Computed properties of La3Y2Si2O12 (C2/m)

La3Y2Si2O12 was derived from Y5Ge2O12 (C2/m) by replacing Ge by Si, then replacing 60% of the Y by La in an ordered pattern.

Structure relaxed by r2SCAN in a DFT program. Relaxed separately: the hybrid HSE06 and PBEsol.

Computing times, on virtual CPUs of a shared AMD EPYC server
Method | k-points | One run
r2SCAN | 6×6×5 | 1.9 min on 1 CPU
PBEsol | 6×6×5 | 97 s on 1 CPU
r2SCAN (second run) | 6×6×5 | 96 s on 1 CPU
HSEsol | 6×6×5 | 63 s on 8 CPUs
HSE06 | 6×6×5 | 62 s on 8 CPUs
One run is the wall time to compute the 19-atom cell from scratch, at fixed geometry with those k-points, plus any analysis of its bands, orbitals and charges, which differs between methods.

HSE06 tends to make a metal's bands too wide and its moments too large, so a GGA is often nearer to measurement. The density of states is a broadened average over interpolated bands, and can be 20% or more from the value at the Fermi level itself.

{"space_group": "C2/m (No. 12)", "abc_angstrom": [12.575, 5.699, 7.523], "angles": [90, 108.59, 90], "sites": [["O", "4i", 0.0033, 0, 0.343], ["O", "4i", 0.4988, 0, 0.3368], ["O", "8j", 0.16, 0.2488, 0.072], ["O", "8j", 0.1462, 0.2595, 0.5827], ["Si", "4h", 0, 0.2434, 0.5], ["La", "2a", 0, 0, 0], ["Y", "4i", 0.3105, 0, 0.1435], ["La", "4i", 0.3048, 0, 0.6652]]}

At 0 K, r2SCAN finds no imaginary vibration at the zone centre, though the machine-learned potential SevenNet-0 finds a vibration that is very soft or unstable.

Formation energy (eV/atom): r2SCAN gives −3.373, HSE06 gives −3.200, PBEsol gives −3.212
Volume per atom (Å³): r2SCAN gives 13.45, HSE06 gives 13.37, PBEsol gives 13.23
Bulk modulus (GPa): PBEsol gives 157
Density of states within 0.4 eV of E_F (states/eV per atom): r2SCAN gives 0.54, HSE06 gives 0.32, PBEsol gives 0.56
Shear modulus (GPa): PBEsol gives 63
Debye temperature from elasticity (K): PBEsol gives 474

It has no band gap in r2SCAN, and the states at the Fermi level are mainly O p. It has none in HSEsol or HSE06 either.